Computed properties of Y3ZrTi2N6 (C2/m)

This crystal was built from YHfN2 (R-3m) by replacing Hf by Ti, then replacing 33.3% of the Ti by Zr in an ordered pattern.

r2SCAN: meta-GGA DFT, gave the structure
HSE06: hybrid DFT, relaxed for itself
PBEsol: plane-wave DFT, relaxed for itself
PET-OMAD-S: machine-learned potential, relaxed for itself

Computing times, on virtual CPUs of a shared AMD EPYC server
Method | k-points | One run
r2SCAN | 7×7×7 | 2.3 min on 1 CPU
PBEsol | 7×7×7 | 86 s on 1 CPU
r2SCAN (second run) | 7×7×7 | 1.9 min on 1 CPU
HSE06 | 7×7×7 | 2.6 min on 8 CPUs
HISS | 7×7×7 | 2.9 min on 8 CPUs
PET-OMAD-S | n/a | under 1 s on 1 CPU
PBEsol+DMFT (w2dynamics) | 8×8×6 | not given
One run is the wall time to compute the 12-atom cell from scratch, at fixed geometry with those k-points, plus any analysis of its bands, orbitals and charges, which differs between methods. DMFT's k-points and times are for primitive cells, which can have fewer atoms, and one run covers its bands and all the iterations of its loop.

HSE06 tends to make a metal's bands too wide and its moments too large, so a GGA is often nearer to measurement. The density of states is a broadened average over interpolated bands, and can be 20% or more from the value at the Fermi level itself.

The crystal is monoclinic, C2/m (No. 12), with a = 5.619 Å, b = 9.727 Å, c = 5.692 Å, β = 109.2°. Its sites are N 8j (0.255, 0.330, 0.276), 4i (0.266, 0, 0.278); Y 4g (0, 0.167, 0), 2b (0, 1/2, 0); Zr 2c (0, 0, 1/2); Ti 4h (0, 0.334, 1/2).

Property | r2SCAN | HSE06 | PBEsol | PET-OMAD-S
Formation energy (eV/atom) | −1.878 | −1.751 | −1.819 | −1.866
Volume per atom (Å³) | 12.24 | 12.05 | 11.96 | 11.93
Bulk modulus (GPa) | n/a | n/a | 220 | 218
Density of states within 0.4 eV of E_F (states/eV per atom) | 0.32 | 0.25 | 0.31 | n/a
Shear modulus (GPa) | n/a | n/a | 155 | 146
Debye temperature from elasticity (K) | n/a | n/a | 719 | 698

It has no band gap in r2SCAN, and the states at the Fermi level are mainly Ti d and Y d. It has none in HSE06 or HISS either. Dynamical mean-field theory (PBEsol+DMFT in w2dynamics; U = 4.6 eV and J = 0.57 eV on Ti d; a static U of 6 eV on N p) describes the paramagnet at 600 K. Such results depend on U and J, and some true Mott insulators stay metals. The paramagnet is a Fermi liquid. It has a mass enhancement of 1.1 and no large unscreened d moment.

At 0 K, r2SCAN finds no imaginary vibration at the zone centre. Its r2SCAN energy of mixing from YTiN2 and YZrN2 in the R-3m structure is +14 meV/atom.